Relaxed structures: C8H7NO2

In C8H7NO2, every O atom was replaced by S, Se or Te. Each began in the structure of C8H7NO2, and the atoms and the lattice relaxed within its symmetry.

C8H7NO2 (P21), relaxed in HSE06+D3 (VASP):
{"group": "P2_1", "cell": {"a": 4.324, "b": 6.905, "c": 11.759, "beta": 97.01}, "sites": [["C", "2a", 0.0838, 0.1349, 0.369], ["C", "2a", 0.1025, 0.0265, 0.9051], ["C", "2a", 0.2853, 0.1373, 0.8318], ["C", "2a", 0.367, 0.0602, 0.7299], ["C", "2a", 0.3737, 0.8572, 0.3076], ["C", "2a", 0.3768, 0.3258, 0.8627], ["C", "2a", 0.4547, 0.9365, 0.2059], ["C", "2a", 0.4646, 0.6681, 0.3389], ["H", "2a", 0.0504, 0.1033, 0.9829], ["H", "2a", 0.1395, 0.2157, 0.294], ["H", "2a", 0.1439, 0.8791, 0.4506], ["H", "2a", 0.2961, 0.915, 0.7043], ["H", "2a", 0.3137, 0.3853, 0.942], ["H", "2a", 0.3862, 0.0819, 0.1793], ["H", "2a", 0.3968, 0.6083, 0.4173], ["N", "2a", 0.2006, 0.9552, 0.3815], ["O", "2a", 0.0071, 0.8615, 0.8853], ["O", "2a", 0.081, 0.7049, 0.5634]]}

C8H7NO2 (P21), relaxed in rVV10 (our DFT code):
{"group": "P2_1", "cell": {"a": 4.222, "b": 6.973, "c": 11.728, "beta": 97.96}, "sites": [["C", "2a", 0.0791, 0.1354, 0.368], ["C", "2a", 0.0934, 0.0256, 0.908], ["C", "2a", 0.2785, 0.137, 0.8348], ["C", "2a", 0.3579, 0.0606, 0.7312], ["C", "2a", 0.3741, 0.3255, 0.8664], ["C", "2a", 0.3792, 0.858, 0.3067], ["C", "2a", 0.4573, 0.9368, 0.2034], ["C", "2a", 0.4734, 0.6691, 0.3386], ["H", "2a", 0.0453, 0.1003, 0.9876], ["H", "2a", 0.1327, 0.2161, 0.2921], ["H", "2a", 0.1489, 0.8806, 0.4519], ["H", "2a", 0.2862, 0.9156, 0.7055], ["H", "2a", 0.3134, 0.3834, 0.947], ["H", "2a", 0.3851, 0.0817, 0.1766], ["H", "2a", 0.4069, 0.61, 0.418], ["N", "2a", 0.2045, 0.9564, 0.3816], ["O", "2a", 0.0101, 0.3616, 0.1141], ["O", "2a", 0.0916, 0.7033, 0.5636]]}

C8H7NO2 (P21), relaxed in r2SCAN+D4 (our DFT code):
{"group": "P2_1", "cell": {"a": 4.232, "b": 6.924, "c": 11.801, "beta": 97.84}, "sites": [["C", "2a", 0.0791, 0.133, 0.3688], ["C", "2a", 0.0966, 0.0282, 0.9063], ["C", "2a", 0.281, 0.1388, 0.8334], ["C", "2a", 0.3602, 0.0607, 0.7316], ["C", "2a", 0.3761, 0.3274, 0.8638], ["C", "2a", 0.3764, 0.8569, 0.3067], ["C", "2a", 0.4545, 0.9374, 0.2051], ["C", "2a", 0.471, 0.6678, 0.3376], ["H", "2a", 0.0477, 0.1044, 0.9844], ["H", "2a", 0.1339, 0.2148, 0.2944], ["H", "2a", 0.147, 0.877, 0.4496], ["H", "2a", 0.2879, 0.9153, 0.7072], ["H", "2a", 0.3145, 0.3869, 0.943], ["H", "2a", 0.3822, 0.0825, 0.1792], ["H", "2a", 0.4048, 0.6078, 0.4158], ["N", "2a", 0.2019, 0.9536, 0.3808], ["O", "2a", 0.0033, 0.3643, 0.1145], ["O", "2a", 0.0885, 0.6999, 0.5635]]}

C8H7NS2 (P21), relaxed in HSE06+D3 (VASP):
{"group": "P2_1", "cell": {"a": 3.97, "b": 7.249, "c": 14.545, "beta": 96.08}, "sites": [["C", "2a", 0.1448, 0.6423, 0.7016], ["C", "2a", 0.16, 0.868, 0.3577], ["C", "2a", 0.1889, 0.83, 0.6839], ["C", "2a", 0.283, 0.5658, 0.7853], ["C", "2a", 0.3019, 0.4728, 0.0959], ["C", "2a", 0.3679, 0.9389, 0.749], ["C", "2a", 0.461, 0.6768, 0.8502], ["C", "2a", 0.4924, 0.3652, 0.1663], ["H", "2a", 0.0608, 0.0923, 0.4318], ["H", "2a", 0.0817, 0.889, 0.6189], ["H", "2a", 0.1372, 0.8188, 0.2865], ["H", "2a", 0.2111, 0.3938, 0.0343], ["H", "2a", 0.2616, 0.42, 0.7994], ["H", "2a", 0.4036, 0.0835, 0.7346], ["H", "2a", 0.4282, 0.1178, 0.0851], ["N", "2a", 0.032, 0.0363, 0.3675], ["S", "2a", 0.2117, 0.6913, 0.0986], ["S", "2a", 0.3458, 0.7407, 0.4408]]}

C8H7NS2 (P21), relaxed in rVV10 (our DFT code):
{"group": "P2_1", "cell": {"a": 3.85, "b": 7.17, "c": 14.424, "beta": 95.02}, "sites": [["C", "2a", 0.1354, 0.6416, 0.7005], ["C", "2a", 0.1746, 0.8607, 0.3595], ["C", "2a", 0.1793, 0.8334, 0.6829], ["C", "2a", 0.2754, 0.563, 0.7851], ["C", "2a", 0.3073, 0.4775, 0.0938], ["C", "2a", 0.36, 0.9441, 0.7492], ["C", "2a", 0.4555, 0.6757, 0.851], ["C", "2a", 0.4978, 0.3685, 0.1652], ["H", "2a", 0.0653, 0.09, 0.4354], ["H", "2a", 0.0708, 0.8936, 0.6173], ["H", "2a", 0.158, 0.8116, 0.2872], ["H", "2a", 0.2177, 0.3979, 0.0312], ["H", "2a", 0.2545, 0.4144, 0.7989], ["H", "2a", 0.3947, 0.0918, 0.7352], ["H", "2a", 0.4316, 0.1152, 0.0838], ["N", "2a", 0.0423, 0.033, 0.3697], ["S", "2a", 0.2152, 0.7029, 0.0967], ["S", "2a", 0.3575, 0.7282, 0.4446]]}

C8H7NS2 (P21), relaxed in r2SCAN+D3(BJ) (our DFT code):
{"group": "P2_1", "cell": {"a": 3.858, "b": 7.133, "c": 14.438, "beta": 94.41}, "sites": [["C", "2a", 0.1377, 0.6425, 0.7006], ["C", "2a", 0.1742, 0.865, 0.359], ["C", "2a", 0.1843, 0.8342, 0.6836], ["C", "2a", 0.2751, 0.5619, 0.7838], ["C", "2a", 0.3109, 0.4736, 0.0948], ["C", "2a", 0.3631, 0.9432, 0.7496], ["C", "2a", 0.4534, 0.6732, 0.8494], ["C", "2a", 0.4989, 0.3659, 0.1659], ["H", "2a", 0.0662, 0.0946, 0.4334], ["H", "2a", 0.0786, 0.8953, 0.6189], ["H", "2a", 0.1546, 0.8143, 0.2876], ["H", "2a", 0.2247, 0.3926, 0.0331], ["H", "2a", 0.2524, 0.4134, 0.7969], ["H", "2a", 0.4, 0.0909, 0.7364], ["H", "2a", 0.4359, 0.1115, 0.0864], ["N", "2a", 0.0408, 0.0364, 0.3689], ["S", "2a", 0.2184, 0.6979, 0.0969], ["S", "2a", 0.3623, 0.7367, 0.4432]]}

C8H7NS2 (P21), relaxed in r2SCAN+D4 (our DFT code):
{"group": "P2_1", "cell": {"a": 3.877, "b": 7.157, "c": 14.485, "beta": 94.59}, "sites": [["C", "2a", 0.1417, 0.6425, 0.701], ["C", "2a", 0.1691, 0.8656, 0.3584], ["C", "2a", 0.1885, 0.8333, 0.6838], ["C", "2a", 0.2786, 0.5626, 0.7841], ["C", "2a", 0.3088, 0.4733, 0.0951], ["C", "2a", 0.3669, 0.9423, 0.7495], ["C", "2a", 0.4563, 0.6738, 0.8495], ["C", "2a", 0.496, 0.3657, 0.1661], ["H", "2a", 0.0628, 0.0944, 0.4326], ["H", "2a", 0.0835, 0.8939, 0.6191], ["H", "2a", 0.1488, 0.8149, 0.2872], ["H", "2a", 0.2234, 0.3929, 0.0335], ["H", "2a", 0.2559, 0.4146, 0.7974], ["H", "2a", 0.404, 0.0893, 0.7361], ["H", "2a", 0.4338, 0.1127, 0.0863], ["N", "2a", 0.0365, 0.0365, 0.3683], ["S", "2a", 0.2162, 0.6968, 0.0974], ["S", "2a", 0.3575, 0.7379, 0.4424]]}

C8H7NSe2 (P21), relaxed in rVV10 (our DFT code):
{"group": "P2_1", "cell": {"a": 3.945, "b": 7.208, "c": 14.912, "beta": 91.03}, "sites": [["C", "2a", 0.1407, 0.875, 0.3539], ["C", "2a", 0.1644, 0.6471, 0.7044], ["C", "2a", 0.2211, 0.8381, 0.6897], ["C", "2a", 0.2897, 0.5614, 0.7831], ["C", "2a", 0.3004, 0.4585, 0.0969], ["C", "2a", 0.3951, 0.9413, 0.7537], ["C", "2a", 0.4641, 0.6664, 0.8466], ["C", "2a", 0.4797, 0.3591, 0.166], ["H", "2a", 0.0326, 0.1093, 0.4243], ["H", "2a", 0.122, 0.8174, 0.2862], ["H", "2a", 0.1284, 0.9035, 0.6281], ["H", "2a", 0.215, 0.3744, 0.0396], ["H", "2a", 0.26, 0.4132, 0.7944], ["H", "2a", 0.4369, 0.1003, 0.0927], ["H", "2a", 0.439, 0.0884, 0.7419], ["N", "2a", 0.0115, 0.0463, 0.3625], ["Se", "2a", 0.2068, 0.7045, 0.0928], ["Se", "2a", 0.3483, 0.739, 0.4419]]}

C8H7NSe2 (P21), relaxed in r2SCAN+D3(BJ) (our DFT code):
{"group": "P2_1", "cell": {"a": 3.988, "b": 7.136, "c": 14.928, "beta": 90.37}, "sites": [["C", "2a", 0.1227, 0.621, 0.6473], ["C", "2a", 0.1801, 0.8517, 0.2944], ["C", "2a", 0.243, 0.6604, 0.3087], ["C", "2a", 0.2978, 0.9403, 0.2171], ["C", "2a", 0.298, 0.0462, 0.9027], ["C", "2a", 0.4136, 0.5593, 0.2454], ["C", "2a", 0.468, 0.837, 0.1542], ["C", "2a", 0.4715, 0.144, 0.8339], ["H", "2a", 0.0221, 0.3824, 0.5799], ["H", "2a", 0.0987, 0.6834, 0.7133], ["H", "2a", 0.1569, 0.5934, 0.3695], ["H", "2a", 0.223, 0.1323, 0.9593], ["H", "2a", 0.2637, 0.0888, 0.2062], ["H", "2a", 0.4401, 0.4048, 0.9058], ["H", "2a", 0.4623, 0.4119, 0.2565], ["N", "2a", 0.0045, 0.949, 0.3602], ["Se", "2a", 0.1971, 0.8025, 0.9068], ["Se", "2a", 0.3347, 0.7483, 0.5609]]}

C8H7NSe2 (P21), relaxed in r2SCAN+D4 (our DFT code):
{"group": "P2_1", "cell": {"a": 4.006, "b": 7.163, "c": 14.973, "beta": 90.05}, "sites": [["C", "2a", 0.1219, 0.6201, 0.6476], ["C", "2a", 0.1819, 0.8519, 0.2945], ["C", "2a", 0.2448, 0.6616, 0.309], ["C", "2a", 0.2979, 0.0463, 0.9022], ["C", "2a", 0.2989, 0.9396, 0.217], ["C", "2a", 0.4148, 0.5603, 0.2458], ["C", "2a", 0.4686, 0.8363, 0.1543], ["C", "2a", 0.4708, 0.1441, 0.8336], ["H", "2a", 0.0182, 0.3838, 0.5799], ["H", "2a", 0.1, 0.6812, 0.7138], ["H", "2a", 0.1592, 0.5952, 0.3698], ["H", "2a", 0.2234, 0.1316, 0.959], ["H", "2a", 0.2648, 0.0875, 0.206], ["H", "2a", 0.44, 0.4034, 0.9058], ["H", "2a", 0.4635, 0.4136, 0.2571], ["N", "2a", 0.007, 0.9493, 0.3601], ["Se", "2a", 0.1967, 0.8035, 0.9061], ["Se", "2a", 0.3328, 0.7476, 0.5614]]}

C8H7NTe2 (P21), relaxed in rVV10 (our DFT code):
{"group": "P2_1", "cell": {"a": 4.007, "b": 7.423, "c": 15.754, "beta": 93.19}, "sites": [["C", "2a", 0.0834, 0.6082, 0.6502], ["C", "2a", 0.1988, 0.8462, 0.2915], ["C", "2a", 0.2654, 0.6605, 0.3033], ["C", "2a", 0.2819, 0.0651, 0.8955], ["C", "2a", 0.3138, 0.936, 0.2198], ["C", "2a", 0.434, 0.5664, 0.2432], ["C", "2a", 0.4519, 0.1526, 0.8304], ["C", "2a", 0.485, 0.8407, 0.1608], ["H", "2a", 0.0103, 0.366, 0.5917], ["H", "2a", 0.0485, 0.6767, 0.7104], ["H", "2a", 0.1839, 0.5919, 0.3599], ["H", "2a", 0.1922, 0.1527, 0.9452], ["H", "2a", 0.276, 0.0799, 0.2104], ["H", "2a", 0.4263, 0.4103, 0.8946], ["H", "2a", 0.4855, 0.4235, 0.2532], ["N", "2a", 0.0253, 0.9373, 0.3534], ["Te", "2a", 0.2084, 0.797, 0.9123], ["Te", "2a", 0.3296, 0.7458, 0.5603]]}

C8H7NTe2 (P21), relaxed in r2SCAN+D3(BJ) (our DFT code):
{"group": "P2_1", "cell": {"a": 4.04, "b": 7.433, "c": 15.662, "beta": 92.71}, "sites": [["C", "2a", 0.0914, 0.6043, 0.6516], ["C", "2a", 0.1958, 0.8462, 0.2914], ["C", "2a", 0.2579, 0.6617, 0.303], ["C", "2a", 0.2848, 0.0666, 0.8948], ["C", "2a", 0.3156, 0.9359, 0.2204], ["C", "2a", 0.4267, 0.568, 0.2432], ["C", "2a", 0.4549, 0.1541, 0.8298], ["C", "2a", 0.4869, 0.841, 0.1616], ["H", "2a", 0.0141, 0.3662, 0.5922], ["H", "2a", 0.0583, 0.6704, 0.7124], ["H", "2a", 0.1715, 0.5935, 0.359], ["H", "2a", 0.197, 0.1543, 0.9444], ["H", "2a", 0.2827, 0.0792, 0.2117], ["H", "2a", 0.4196, 0.4101, 0.8932], ["H", "2a", 0.474, 0.4258, 0.2526], ["N", "2a", 0.0212, 0.9361, 0.353], ["Te", "2a", 0.2061, 0.8032, 0.9108], ["Te", "2a", 0.3313, 0.7402, 0.5622]]}

C8H7NTe2 (P21), relaxed in r2SCAN+D4 (our DFT code):
{"group": "P2_1", "cell": {"a": 4.058, "b": 7.463, "c": 15.704, "beta": 92.49}, "sites": [["C", "2a", 0.0911, 0.6032, 0.6519], ["C", "2a", 0.1966, 0.8463, 0.2912], ["C", "2a", 0.2594, 0.6627, 0.3031], ["C", "2a", 0.2858, 0.067, 0.8946], ["C", "2a", 0.3151, 0.9352, 0.2202], ["C", "2a", 0.4279, 0.5693, 0.2435], ["C", "2a", 0.4551, 0.1545, 0.8296], ["C", "2a", 0.4859, 0.8405, 0.1615], ["H", "2a", 0.0122, 0.3666, 0.5925], ["H", "2a", 0.0586, 0.6689, 0.7127], ["H", "2a", 0.1737, 0.595, 0.3591], ["H", "2a", 0.1993, 0.1539, 0.9445], ["H", "2a", 0.2816, 0.0778, 0.2113], ["H", "2a", 0.4215, 0.409, 0.8934], ["H", "2a", 0.4757, 0.4277, 0.253], ["N", "2a", 0.0224, 0.936, 0.3527], ["Te", "2a", 0.2058, 0.8045, 0.91], ["Te", "2a", 0.3304, 0.7388, 0.5626]]}
